Relaxed structures: LaCrO4

In LaCrO4, one O atom in 16 (site 1 of 4) was replaced by N or Cl. All runs used one cell of 24 atoms, in which the atoms and the lattice relaxed.

LaCrO4 (P21/c), spin-polarized, relaxed in r2SCAN:
{"group": "P2_1/c", "cell": {"a": 6.683, "b": 7.223, "c": 8.348, "beta": 125.25}, "sites": [["Cr", "4e", 0.31, 0.6659, 0.1961], ["La", "4e", 0.1793, 0.1568, 0.2818], ["O", "4e", 0.1003, 0.6611, 0.6083], ["O", "4e", 0.1814, 0.0002, 0.7548], ["O", "4e", 0.3417, 0.6145, 0.0144], ["O", "4e", 0.3952, 0.2108, 0.1212]]}

LaCrO4 (P21/c), spin-polarized, relaxed in PBEsol:
{"group": "P2_1/c", "cell": {"a": 6.615, "b": 7.208, "c": 8.297, "beta": 125.39}, "sites": [["Cr", "4e", 0.3112, 0.6658, 0.198], ["La", "4e", 0.1778, 0.1563, 0.28], ["O", "4e", 0.103, 0.6581, 0.6118], ["O", "4e", 0.1819, 0.0021, 0.755], ["O", "4e", 0.3436, 0.609, 0.017], ["O", "4e", 0.3921, 0.2175, 0.1187]]}

LaCrO4 (P21/c), spin-polarized, relaxed in HSE06:
{"group": "P2_1/c", "cell": {"a": 6.666, "b": 7.224, "c": 8.35, "beta": 125.18}, "sites": [["Cr", "4e", 0.3087, 0.6639, 0.1962], ["La", "4e", 0.1831, 0.1559, 0.2828], ["O", "4e", 0.1028, 0.6627, 0.6087], ["O", "4e", 0.1786, 0.0001, 0.7535], ["O", "4e", 0.3436, 0.6104, 0.0181], ["O", "4e", 0.3988, 0.2093, 0.122]]}

LaCrO4 (P21/c), spin-polarized, relaxed in HSE12:
{"group": "P2_1/c", "cell": {"a": 6.658, "b": 7.211, "c": 8.335, "beta": 125.24}, "sites": [["Cr", "4e", 0.3089, 0.6641, 0.1963], ["La", "4e", 0.1825, 0.1559, 0.2826], ["O", "4e", 0.1028, 0.6629, 0.6089], ["O", "4e", 0.179, 0.5, 0.2531], ["O", "4e", 0.3431, 0.6107, 0.0181], ["O", "4e", 0.3991, 0.2099, 0.1222]]}

N substituting for O (site 1 of 4) in LaCrO4 (P21/c), 1 in 16, spin-polarized, relaxed in r2SCAN:
24
Lattice="-6.6607 0.011 0.0248 -1.8257 0.0429 -6.8274 0.012 -7.2536 0.0426" pbc="T T T"
O -6.262 -2.802 -6.628
O -1.661 -1.14 -6.102
O -6.45 -5.687 -5.953
Cr -7.367 -2.377 -5.431
La -4.069 -2.448 -5.311
O -4.219 -7.213 -5.149
O -1.849 -3.58 -5.038
La -1.995 -6.068 -4.883
Cr -5.355 -6.02 -4.713
O -6.284 -2.035 -4.181
O -4.378 -4.767 -4.124
O -6.434 -6.396 -3.467
O -2.089 -0.759 -3.337
O -2.193 -5.134 -2.555
N -4.038 -2.412 -2.561
Cr -3.132 -1.179 -2.087
La -6.471 -1.106 -1.892
O -6.621 -3.607 -1.68
O -4.244 -7.22 -1.637
La -4.405 -4.759 -1.433
Cr -1.106 -4.813 -1.309
O -2.069 -1.599 -0.852
O -6.8 -6.068 -0.694
O -2.189 -4.46 -0.06

N substituting for O (site 1 of 4) in LaCrO4 (P21/c), 1 in 16, spin-polarized, relaxed in PBEsol:
24
Lattice="-6.5912 0.0137 0.0352 -1.7958 0.037 -6.7683 0.0148 -7.2282 0.0353" pbc="T T T"
O -6.188 -2.842 -6.551
O -1.631 -1.122 -6.037
O -6.376 -5.62 -5.909
Cr -7.277 -2.37 -5.365
La -4.005 -2.441 -5.244
O -4.175 0.03 -5.128
O -1.811 -3.591 -4.994
La -1.961 -6.062 -4.85
Cr -5.289 -5.997 -4.679
O -4.326 -4.726 -4.105
O -6.188 -1.977 -4.136
O -6.366 -6.406 -3.448
O -2.053 -0.779 -3.316
O -2.175 -5.18 -2.547
N -4.018 -2.418 -2.52
Cr -3.098 -1.175 -2.058
La -6.392 -1.105 -1.859
O -6.556 -3.58 -1.676
O -4.204 -7.188 -1.618
La -4.363 -4.738 -1.434
Cr -1.093 -4.799 -1.311
O -2.037 -1.587 -0.817
O -6.719 -6.058 -0.698
O -2.164 -4.402 -0.074

N substituting for O (site 1 of 4) in LaCrO4 (P21/c), 1 in 16, spin-polarized, relaxed in HSE06:
24
Lattice="-6.6378 0.0148 0.0204 -1.8241 0.0431 -6.8435 0.0161 -7.2524 0.0418" pbc="T T T"
O -6.247 -2.82 -6.627
O -1.647 -1.155 -6.112
O -6.409 -5.694 -5.962
Cr -7.349 -2.385 -5.446
La -4.068 -2.446 -5.349
O -4.19 -7.208 -5.148
O -1.855 -3.577 -5.058
La -1.97 -6.074 -4.881
Cr -5.327 -6.026 -4.726
O -6.274 -2.048 -4.201
O -4.372 -4.773 -4.141
O -6.411 -6.415 -3.505
O -2.087 -0.744 -3.327
O -2.169 -5.131 -2.551
N -4.005 -2.398 -2.56
Cr -3.136 -1.167 -2.094
La -6.475 -1.092 -1.913
O -4.255 -7.221 -1.662
O -6.584 -3.603 -1.68
La -4.373 -4.763 -1.42
Cr -1.091 -4.799 -1.316
O -2.081 -1.57 -0.858
O -6.782 -6.05 -0.705
O -2.176 -4.427 -0.089

N substituting for O (site 1 of 4) in LaCrO4 (P21/c), 1 in 16, spin-polarized, relaxed in HSE12:
24
Lattice="-6.6303 0.0153 0.0239 -1.8183 0.0431 -6.8278 0.0168 -7.2393 0.0416" pbc="T T T"
O -6.24 -2.813 -6.611
O -1.644 -1.155 -6.096
O -6.396 -5.679 -5.943
Cr -7.336 -2.379 -5.43
La -4.057 -2.438 -5.34
O -4.186 -7.193 -5.131
O -1.846 -3.569 -5.046
La -1.967 -6.063 -4.87
Cr -5.318 -6.012 -4.711
O -6.263 -2.04 -4.192
O -4.363 -4.764 -4.131
O -6.398 -6.4 -3.493
O -2.084 -0.746 -3.32
N -3.993 -2.392 -2.551
O -2.164 -5.131 -2.541
Cr -3.132 -1.167 -2.09
La -6.469 -1.089 -1.903
O -4.248 -7.212 -1.659
O -6.579 -3.597 -1.672
La -4.37 -4.76 -1.413
Cr -1.09 -4.791 -1.313
O -2.079 -1.567 -0.856
O -6.772 -6.036 -0.7
O -2.17 -4.419 -0.089

Cl substituting for O (site 1 of 4) in LaCrO4 (P21/c), 1 in 16, spin-polarized, relaxed in r2SCAN:
24
Lattice="-6.7287 0.0395 0.0582 -1.8093 -0.0292 -6.992 0.0431 -7.2733 -0.0429" pbc="T T T"
O -6.392 -2.91 -6.833
O -1.674 -1.267 -6.268
O -6.383 -5.902 -6.084
La -4.077 -2.449 -5.71
Cr -7.413 -2.44 -5.577
O -1.797 -3.692 -5.204
O -4.198 -0.041 -5.06
La -1.89 -6.192 -5.049
Cr -5.294 -6.08 -4.792
O -4.31 -4.784 -4.424
O -6.268 -2.058 -4.4
O -6.396 -6.269 -3.518
O -1.836 -0.765 -3.491
Cl -3.816 -2.579 -2.727
O -2.359 -5.832 -2.375
Cr -2.909 -0.499 -2.124
La -6.56 -1.172 -2.013
O -6.854 -3.696 -1.874
O -4.517 -7.241 -1.798
Cr -1.212 -4.928 -1.387
La -4.646 -4.956 -1.339
O -1.99 -1.103 -0.82
O -0.127 -6.033 -0.657
O -2.293 -4.307 -0.254

Cl substituting for O (site 1 of 4) in LaCrO4 (P21/c), 1 in 16, spin-polarized, relaxed in PBEsol:
24
Lattice="-6.6675 0.0403 0.0614 -1.7888 -0.0117 -6.9118 0.0439 -7.2294 -0.0248" pbc="T T T"
O -6.348 -2.917 -6.742
O -1.674 -1.234 -6.188
O -6.314 -5.845 -5.996
La -4.044 -2.428 -5.644
Cr -7.353 -2.415 -5.49
O -1.781 -3.673 -5.129
La -1.858 -6.159 -4.98
O -4.136 -0.04 -4.942
Cr -5.236 -6.035 -4.707
O -4.272 -4.714 -4.394
O -6.189 -1.966 -4.357
O -6.33 -6.228 -3.433
O -1.789 -0.782 -3.448
Cl -3.792 -2.546 -2.698
O -2.364 -5.811 -2.366
Cr -2.877 -0.469 -2.11
La -6.497 -1.183 -1.955
O -6.754 -3.657 -1.858
O -4.522 0.02 -1.703
Cr -1.191 -4.893 -1.38
La -4.599 -4.919 -1.325
O -1.986 -1.075 -0.797
O -6.784 -5.958 -0.562
O -2.302 -4.255 -0.274

Cl substituting for O (site 1 of 4) in LaCrO4 (P21/c), 1 in 16, spin-polarized, relaxed in HSE06:
24
Lattice="-6.6836 0.0543 0.0335 -1.8242 -0.0364 -7.1471 0.0587 -7.2448 -0.0554" pbc="T T T"
O -6.344 -2.873 -6.979
O -1.699 -1.263 -6.348
O -6.351 -5.873 -6.23
La -4.059 -2.424 -5.861
Cr -7.384 -2.42 -5.727
O -1.817 -3.689 -5.366
La -1.878 -6.175 -5.156
O -4.183 -0.04 -5.239
Cr -5.251 -6.059 -4.951
O -4.258 -4.783 -4.606
O -6.257 -2.07 -4.531
O -6.342 -6.274 -3.688
O -1.881 -0.725 -3.536
Cl -3.847 -2.573 -2.809
O -2.302 -5.791 -2.368
La -6.534 -1.152 -2.185
Cr -2.918 -0.523 -2.152
O -4.493 -7.185 -1.867
O -6.805 -3.697 -1.937
Cr -1.188 -4.905 -1.394
La -4.578 -4.914 -1.283
O -1.955 -1.141 -0.896
O -0.125 -5.974 -0.651
O -2.255 -4.252 -0.3

Cl substituting for O (site 1 of 4) in LaCrO4 (P21/c), 1 in 16, spin-polarized, relaxed in HSE12:
24
Lattice="-6.6821 0.0514 0.0383 -1.8183 -0.0338 -7.0968 0.0556 -7.2394 -0.0517" pbc="T T T"
O -6.345 -2.883 -6.925
O -1.686 -1.262 -6.319
O -6.344 -5.869 -6.178
La -4.057 -2.419 -5.815
Cr -7.379 -2.419 -5.68
O -1.816 -3.678 -5.333
O -4.178 -0.035 -5.186
La -1.877 -6.167 -5.116
Cr -5.251 -6.054 -4.902
O -4.264 -4.778 -4.557
O -6.252 -2.053 -4.499
O -6.338 -6.265 -3.641
O -1.873 -0.734 -3.515
Cl -3.841 -2.57 -2.785
O -2.301 -5.788 -2.362
La -6.528 -1.15 -2.138
Cr -2.912 -0.525 -2.14
O -6.813 -3.699 -1.923
O -4.484 -7.183 -1.848
Cr -1.191 -4.903 -1.389
La -4.583 -4.914 -1.285
O -1.96 -1.136 -0.879
O -0.129 -5.971 -0.65
O -2.254 -4.259 -0.296
